Relaxed structures: Si5C2Ge3

In Si5C2Ge3, one Ge atom in 9 (site 2 of 3) was replaced by As, Sn or Sb. All runs used one cell of 30 atoms, in which the atoms and the lattice relaxed.

As substituting for Ge (site 2 of 3) in Si5C2Ge3 (Cm), 1 in 9, relaxed in r2SCAN:
30
Lattice="5.8273 -5.3684 -0.0225 5.8273 5.3684 -0.0225 -4.2676 0 7.7479" pbc="T T T"
Ge 6.316 -3.573 0.915
Ge 6.316 -0.006 0.915
Ge 6.303 3.579 0.921
Si 2.795 -1.789 1.232
Si 8.633 0.003 1.211
Si 2.805 1.786 1.233
Ge 3.155 -3.569 2.705
Ge 3.155 -0.01 2.705
Ge 3.149 3.579 2.693
Si 5.439 -3.604 3.073
Si 5.439 0.025 3.073
Si 5.432 3.579 3.078
As 5.86 -1.789 4.461
Ge 0.034 -0.007 4.498
Ge 5.862 1.796 4.475
Si 2.313 -3.583 4.979
Si 2.313 0.004 4.979
Si 2.35 3.579 4.973
C 2.668 -1.789 5.908
C -3.193 -0.01 5.933
C 2.634 1.8 5.911
Si -1.3 -0.011 6.428
Si 4.527 1.801 6.405
Si 4.522 -1.789 6.453
C -0.646 -1.789 7.245
C 5.178 -0.011 7.211
C -0.649 1.801 7.234
Si 1.328 -1.789 7.377
Si 7.146 -0.001 7.367
Si 1.319 1.791 7.389

As substituting for Ge (site 2 of 3) in Si5C2Ge3 (Cm), 1 in 9, relaxed in PBEsol:
30
Lattice="5.803 -5.34 -0.0248 5.803 5.34 -0.0248 -4.2529 0 7.7582" pbc="T T T"
Ge 6.291 -3.553 0.905
Ge 6.291 -0.007 0.905
Ge 6.275 3.56 0.909
Si 2.792 -1.78 1.219
Si 8.609 0.006 1.197
Si 2.806 1.774 1.222
Ge 3.13 -3.548 2.717
Ge 3.13 -0.012 2.717
Ge 3.122 3.56 2.703
Si 5.426 -3.585 3.072
Si 5.426 0.025 3.072
Si 5.417 3.56 3.075
As 5.832 -1.78 4.479
Ge 0.03 -0.008 4.518
Ge 5.833 1.788 4.493
Si 2.31 -3.563 5.002
Si 2.31 0.003 5.002
Si 2.346 3.56 4.996
C 2.656 -1.78 5.914
C -3.181 -0.009 5.944
C 2.622 1.789 5.919
Si 4.5 1.79 6.425
Si 4.497 -1.78 6.473
Si -1.303 -0.009 6.45
C -0.651 -1.78 7.239
C 5.149 -0.007 7.203
C -0.654 1.787 7.227
Si 7.103 0.001 7.349
Si 1.31 -1.78 7.36
Si 1.3 1.779 7.374

Sn substituting for Ge (site 2 of 3) in Si5C2Ge3 (Cm), 1 in 9, relaxed in r2SCAN:
30
Lattice="5.8985 -5.3826 -0.0091 5.8985 5.3826 -0.0091 -4.3015 0 7.8031" pbc="T T T"
Ge 6.393 -3.596 0.902
Ge 6.393 0.007 0.902
Ge 6.408 3.588 0.95
Si 2.832 -1.794 1.258
Si 8.712 -0.005 1.264
Si 2.814 1.799 1.273
Ge 3.174 -3.596 2.736
Ge 3.174 0.008 2.736
Ge 3.259 3.588 2.736
Si 5.463 -3.71 3.017
Si 5.463 0.122 3.017
Si 5.543 3.588 3.125
Sn 5.928 -1.794 4.463
Ge 0.046 -0.006 4.531
Ge 5.945 1.8 4.522
Si 2.34 -3.593 5.023
Si 2.34 0.005 5.023
Si 2.444 3.588 5.024
C 2.67 -1.794 6.003
C -3.166 0.001 5.993
C 2.733 1.793 5.984
Si 4.554 -1.794 6.538
Si -1.284 0.012 6.489
Si 4.615 1.782 6.48
C -0.64 -1.794 7.32
C 5.264 0.006 7.338
C -0.635 1.788 7.347
Si 7.271 -0.014 7.435
Si 1.372 1.808 7.444
Si 1.33 -1.794 7.46

Sn substituting for Ge (site 2 of 3) in Si5C2Ge3 (Cm), 1 in 9, relaxed in PBEsol:
30
Lattice="5.8692 -5.3142 -0.0116 5.8692 5.3142 -0.0116 -4.2835 0 7.8465" pbc="T T T"
Ge 6.368 -3.549 0.893
Ge 6.368 0.006 0.893
Ge 6.38 3.543 0.946
Si 2.83 -1.771 1.24
Si 8.683 -0.009 1.248
Si 2.813 1.781 1.26
Ge 3.137 -3.549 2.77
Ge 3.137 0.006 2.77
Ge 3.242 3.543 2.773
Si 5.436 -3.674 3.007
Si 5.436 0.131 3.007
Si 5.536 3.543 3.13
Sn 5.887 -1.771 4.498
Ge 0.044 0.002 4.584
Ge 5.913 1.769 4.572
Si 2.341 -3.547 5.08
Si 2.341 0.005 5.08
Si 2.44 3.543 5.073
C 2.655 -1.771 6.035
C -3.155 0.001 6.029
C 2.715 1.771 6.017
Si -1.287 0.011 6.544
Si 4.582 1.76 6.533
Si 4.525 -1.771 6.591
C -0.646 -1.771 7.342
C 5.232 0.004 7.361
Si 7.217 -0.017 7.44
C -0.637 1.767 7.372
Si 1.307 -1.771 7.466
Si 1.347 1.788 7.451

Sb substituting for Ge (site 2 of 3) in Si5C2Ge3 (Cm), 1 in 9, relaxed in r2SCAN:
30
Lattice="5.8621 -5.4151 -0.0222 5.8621 5.4151 -0.0222 -4.2926 0 7.7906" pbc="T T T"
Ge 6.352 -3.609 0.88
Ge 6.352 -0.001 0.88
Ge 6.355 3.61 0.925
Si 2.817 -1.805 1.24
Si 8.668 -0.004 1.233
Si 2.806 1.809 1.256
Ge 3.137 -3.609 2.716
Ge 3.137 -0.001 2.716
Ge 3.217 3.61 2.708
Si 5.428 -3.757 3.003
Si 5.428 0.147 3.003
Si 5.503 3.61 3.104
Sb 5.885 -1.805 4.441
Ge 0.04 -0.018 4.532
Ge 5.902 1.823 4.51
Si 2.331 -3.616 5.018
Si 2.331 0.006 5.018
Si 2.471 3.61 5.02
C 2.647 -1.805 5.965
C -3.184 -0.002 5.975
C 2.678 1.807 5.953
Si -1.297 0.002 6.479
Si 4.565 1.803 6.457
Si 4.499 -1.805 6.56
C -0.656 -1.805 7.291
C 5.209 -0.002 7.284
C -0.653 1.807 7.306
Si 1.306 -1.805 7.426
Si 7.202 -0.011 7.402
Si 1.34 1.816 7.424

Sb substituting for Ge (site 2 of 3) in Si5C2Ge3 (Cm), 1 in 9, relaxed in PBEsol:
30
Lattice="5.8343 -5.3814 -0.0251 5.8343 5.3814 -0.0251 -4.276 0 7.8013" pbc="T T T"
Ge 6.324 -3.584 0.866
Ge 6.324 -0.004 0.866
Ge 6.324 3.588 0.915
Si 2.814 -1.794 1.225
Si 8.639 -0.006 1.22
Si 2.805 1.799 1.245
Ge 3.101 -3.585 2.728
Ge 3.101 -0.003 2.728
Ge 3.203 3.588 2.721
Si 5.405 -3.744 2.993
Si 5.405 0.156 2.993
Si 5.499 3.588 3.107
Sb 5.847 -1.794 4.448
Ge 5.872 1.808 4.534
Ge 0.037 -0.014 4.559
Si 2.329 -3.594 5.046
Si 2.329 0.007 5.046
Si 2.463 3.588 5.039
C 2.635 -1.794 5.971
C -3.171 -0.004 5.986
C 2.663 1.798 5.961
Si -1.3 0.003 6.504
Si 4.534 1.79 6.479
Si 4.473 -1.794 6.581
C -0.663 -1.794 7.282
C 5.178 -0.001 7.276
C -0.656 1.794 7.301
Si 1.285 -1.794 7.406
Si 7.153 -0.012 7.383
Si 1.318 1.806 7.408
